Relaxed structures: FeCo2Pt5Ni2

The amount of Cu in FeCo2Pt5Ni2 was varied, by putting it in place of one Co atom in cells of 50 and 20 atoms. In each cell the atoms and the lattice relaxed.

FeCo2Pt5Ni2 (P4/mmm), spin-polarized, relaxed in r2SCAN:
{"group": "P4/mmm", "cell": {"a": 2.699, "c": 18.347}, "sites": [["Co", "2g", 0, 0, 0.2962], ["Fe", "1b", 0, 0, 0.5], ["Ni", "2g", 0, 0, 0.0973], ["Pt", "1c", 0.5, 0.5, 0], ["Pt", "2h", 0.5, 0.5, 0.1964], ["Pt", "2h", 0.5, 0.5, 0.3969]]}

Cu substituting for Co in FeCo2Pt5Ni2 (P4/mmm), 10% Cu, spin-polarized, relaxed in r2SCAN:
{"group": "P4", "cell": {"a": 6.045, "c": 18.323}, "sites": [["Co", "1a", 0, 0, 0.2964], ["Co", "4d", 0.1999, 0.6001, 0.2966], ["Co", "4d", 0.2076, 0.5936, 0.7035], ["Cu", "1a", 0, 0, 0.7039], ["Fe", "1a", 0, 0, 0.5004], ["Fe", "4d", 0.1984, 0.5977, 0.5003], ["Ni", "1a", 0, 0, 0.0974], ["Ni", "1a", 0, 0, 0.9019], ["Ni", "4d", 0.1984, 0.5985, 0.902], ["Ni", "4d", 0.2019, 0.5994, 0.0975], ["Pt", "1b", 0.5, 0.5, 0.0011], ["Pt", "1b", 0.5, 0.5, 0.1981], ["Pt", "1b", 0.5, 0.5, 0.3973], ["Pt", "1b", 0.5, 0.5, 0.6012], ["Pt", "1b", 0.5, 0.5, 0.8047], ["Pt", "4d", 0.0985, 0.3001, 0.1966], ["Pt", "4d", 0.0998, 0.3, 0.6034], ["Pt", "4d", 0.1004, 0.3006, 0.8029], ["Pt", "4d", 0.1004, 0.2998, 0.3972], ["Pt", "4d", 0.1012, 0.299, 0.9994]]}

Cu substituting for Co in FeCo2Pt5Ni2 (P4/mmm), 10% Cu, spin-polarized, relaxed in PBEsol:
{"group": "P4", "cell": {"a": 5.984, "c": 18.183}, "sites": [["Co", "1a", 0, 0, 0.2967], ["Co", "4d", 0.1998, 0.6, 0.2968], ["Co", "4d", 0.2073, 0.5936, 0.7033], ["Cu", "1a", 0, 0, 0.7025], ["Fe", "1a", 0, 0, 0.5003], ["Fe", "4d", 0.1991, 0.5991, 0.5], ["Ni", "1a", 0, 0, 0.0983], ["Ni", "1a", 0, 0, 0.9014], ["Ni", "4d", 0.1992, 0.6004, 0.9017], ["Ni", "4d", 0.2, 0.5998, 0.0984], ["Pt", "1b", 0.5, 0.5, 0.1989], ["Pt", "1b", 0.5, 0.5, 0.3977], ["Pt", "1b", 0.5, 0.5, 0.6011], ["Pt", "1b", 0.5, 0.5, 0.8029], ["Pt", "1b", 0.5, 0.5, 0], ["Pt", "4d", 0.0998, 0.3006, 0.8018], ["Pt", "4d", 0.1, 0.3, 0.1985], ["Pt", "4d", 0.1001, 0.2999, 0.3977], ["Pt", "4d", 0.1003, 0.3011, 0.6019], ["Pt", "4d", 0.1008, 0.2998, 0.9999]]}

Cu substituting for Co in FeCo2Pt5Ni2 (P4/mmm), 25% Cu, spin-polarized, relaxed in r2SCAN (doubtful: the run may have ended in a false, metastable or unconverged electronic or spin state):
20
Lattice="-2.712 2.712 0 -2.712 -2.712 0 2.712 0 18.24" pbc="T T T"
Ni -2.712 0 1.777
Ni 0 0 1.775
Pt -1.356 -1.356 3.59
Pt -1.356 1.356 3.59
Co -2.712 0 5.404
Co 0 0 5.408
Pt -1.356 -1.356 7.247
Pt -1.356 1.356 7.247
Fe -2.712 0 9.119
Fe 0 0 9.135
Pt -1.356 -1.356 10.98
Pt -1.356 1.356 10.98
Co -2.712 0 12.846
Cu 0 0 12.836
Pt -1.356 -1.356 14.673
Pt -1.356 1.356 14.673
Ni 0 0 16.449
Ni -2.712 0 16.459
Pt -1.356 -1.356 18.228
Pt -1.356 1.356 18.228

Cu substituting for Co in FeCo2Pt5Ni2 (P4/mmm), 25% Cu, spin-polarized, relaxed in PBEsol:
20
Lattice="-2.6817 2.6817 0 -2.6817 -2.6817 0 2.6817 0 18.136" pbc="T T T"
Ni -2.682 0 1.784
Ni 0 0 1.781
Pt -1.341 -1.341 3.602
Pt -1.341 1.341 3.602
Co -2.682 0 5.379
Co 0 0 5.383
Pt -1.341 -1.341 7.213
Pt -1.341 1.341 7.213
Fe -2.682 0 9.06
Fe 0 0 9.084
Pt -1.341 -1.341 10.904
Pt -1.341 1.341 10.904
Cu 0 0 12.744
Co -2.682 0 12.755
Pt -1.341 -1.341 14.561
Pt -1.341 1.341 14.561
Ni 0 0 16.347
Ni -2.682 0 16.358
Pt -1.341 -1.341 18.131
Pt -1.341 1.341 18.131
